In2B2AsSb3 (Pmm2)

This crystal was built from In2Al2AsSb3 (Pmm2; itself made from InSb by substitution) by replacing Al by B.

The geometry is from r2SCAN (VASP, 520 eV cutoff) under symmetry constraints. Values from PBEsol (VASP) and the machine-learned potential PET-OMat-S follow a separate relaxation.

Computing times, on virtual CPUs of a shared server
Method | k-points | One run
r2SCAN (VASP) | 8×8×3 | not given
r2SCAN (GPAW) | 8×8×3 | 4.2 min on 8 CPUs
PBEsol (VASP) | 8×8×3 | not given
PET-OMat-S | n/a | under 1 s on 1 CPU
One run is the wall time to compute the 8-atom cell from scratch, at fixed geometry with those k-points, plus any analysis of its bands, orbitals and charges, which differs between methods.

The density of states is a broadened average over interpolated bands, and can be 20% or more from the value at the Fermi level itself.

The crystal is orthorhombic (Pmm2). Its primitive cell in POSCAR format:
In2B2AsSb3
1.0
0 0 -4.0085
0 -4.0256 0
-12.1686 0 0
B As In Sb
2 1 2 3
Direct
0 0 0.9891
0 0 0.504
0.5 0 0.8998
0.5 0.5 0.764
0.5 0.5 0.2456
0 0.5 0.6066
0.5 0 0.4005
0 0.5 0.0904

Formation energy (eV/atom): r2SCAN gives 0.282, PBEsol gives 0.368, PET-OMat-S gives 0.342
Volume per atom (Å³): r2SCAN gives 24.54, PBEsol gives 24.05, PET-OMat-S gives 24.88
Bulk modulus (GPa): PET-OMat-S gives 52
Density of states at E_F (states/eV per atom): r2SCAN gives 0.13, PBEsol gives 0.18

It has no band gap in r2SCAN.

At 0 K, PET-OMat-S finds no imaginary vibration in a supercell of 32 atoms. In r2SCAN it is unstable against its elements.